Relaxed structures: In2GaPAs2

In In2GaPAs2, every P atom was replaced by N or Sb. Each began in the structure of In2GaPAs2, and the atoms and the lattice relaxed within its symmetry.

In2GaNAs2 (P3m1), relaxed in PBEsol (VASP):
{"group": "P3m1", "cell": {"a": 3.926, "c": 9.787}, "sites": [["As", "1b", "1/3", "2/3", 0.3043], ["As", "1c", "2/3", "1/3", 0.6889], ["Ga", "1a", 0, 0, 0.2132], ["In", "1b", "1/3", "2/3", 0.5703], ["In", "1c", "2/3", "1/3", 0.9585], ["N", "1a", 0, 0, 0.0148]]}
